Relaxed structures: CuAlS2

In CuAlS2, one Cu atom in 16 was replaced by Co or Zn. All runs used one cell of 64 atoms, in which the atoms and the lattice relaxed.

Co substituting for Cu in CuAlS2 (P-4m2), 1 in 16, spin-polarized, relaxed in r2SCAN:
{"group": "I-4m2", "cell": {"a": 14.824, "c": 10.664}, "sites": [["Al", "8h", 0.125, 0.375, 0.75], ["Al", "8h", 0.1251, 0.3749, 0.25], ["Al", "16j", 0.1248, 0.125, 0.7493], ["Co", "2a", 0, 0, 0], ["Cu", "2b", 0, 0, 0.5], ["Cu", "4f", 0, 0.5, 0.0005], ["Cu", "8g", 0.2497, 0.2497, 0], ["Cu", "8i", 0, 0.2489, 0.0012], ["Cu", "8i", 0, 0.2504, 0.4997], ["S", "8i", 0, 0.1237, 0.1265], ["S", "8i", 0, 0.1252, 0.6257], ["S", "8i", 0, 0.3746, 0.1264], ["S", "8i", 0, 0.3751, 0.6264], ["S", "16j", 0.1247, 0.2498, 0.8734], ["S", "16j", 0.1252, 0.2501, 0.3737]]}

Co substituting for Cu in CuAlS2 (P-4m2), 1 in 16, spin-polarized, relaxed in PBEsol:
{"group": "I-4m2", "cell": {"a": 14.776, "c": 10.546}, "sites": [["Al", "8h", 0.1251, 0.3749, 0.75], ["Al", "8h", 0.1252, 0.3748, 0.25], ["Al", "16j", 0.1245, 0.1247, 0.7497], ["Co", "2a", 0, 0, 0], ["Cu", "2b", 0, 0, 0.5], ["Cu", "4f", 0, 0.5, 0.0009], ["Cu", "8g", 0.2497, 0.2497, 0], ["Cu", "8i", 0, 0.248, 0.0021], ["Cu", "8i", 0, 0.2504, 0.4996], ["S", "8i", 0, 0.122, 0.123], ["S", "8i", 0, 0.1252, 0.6233], ["S", "8i", 0, 0.3743, 0.124], ["S", "8i", 0, 0.3752, 0.624], ["S", "16j", 0.1247, 0.2498, 0.876], ["S", "16j", 0.1251, 0.2499, 0.3759]]}

Zn substituting for Cu in CuAlS2 (P-4m2), 1 in 16, relaxed in r2SCAN:
{"group": "I-4m2", "cell": {"a": 14.862, "c": 10.663}, "sites": [["Al", "8h", 0.1244, 0.3756, 0.75], ["Al", "8h", 0.1249, 0.3751, 0.25], ["Al", "16j", 0.1251, 0.1278, 0.748], ["Cu", "2b", 0, 0, 0.5], ["Cu", "4f", 0, 0.5, 0.0003], ["Cu", "8g", 0.2495, 0.2495, 0.5], ["Cu", "8i", 0, 0.2501, 0.5004], ["Cu", "8i", 0, 0.2512, 0.9984], ["S", "8i", 0, 0.1249, 0.626], ["S", "8i", 0, 0.1269, 0.1279], ["S", "8i", 0, 0.3749, 0.1263], ["S", "8i", 0, 0.3751, 0.626], ["S", "16j", 0.1247, 0.2501, 0.3738], ["S", "16j", 0.1254, 0.2506, 0.874], ["Zn", "2a", 0, 0, 0]]}

Zn substituting for Cu in CuAlS2 (P-4m2), 1 in 16, relaxed in PBEsol:
{"group": "I-4m2", "cell": {"a": 14.822, "c": 10.55}, "sites": [["Al", "8h", 0.1244, 0.3756, 0.75], ["Al", "8h", 0.1249, 0.3751, 0.25], ["Al", "16j", 0.1251, 0.1279, 0.7478], ["Cu", "2b", 0, 0, 0.5], ["Cu", "4f", 0, 0.5, 0.0004], ["Cu", "8g", 0.2495, 0.2495, 0.5], ["Cu", "8i", 0, 0.2501, 0.5005], ["Cu", "8i", 0, 0.2509, 0.9983], ["S", "8i", 0, 0.1249, 0.6234], ["S", "8i", 0, 0.1275, 0.1265], ["S", "8i", 0, 0.3748, 0.1239], ["S", "8i", 0, 0.3751, 0.6236], ["S", "16j", 0.1246, 0.2502, 0.3762], ["S", "16j", 0.1254, 0.2506, 0.8764], ["Zn", "2a", 0, 0, 0]]}
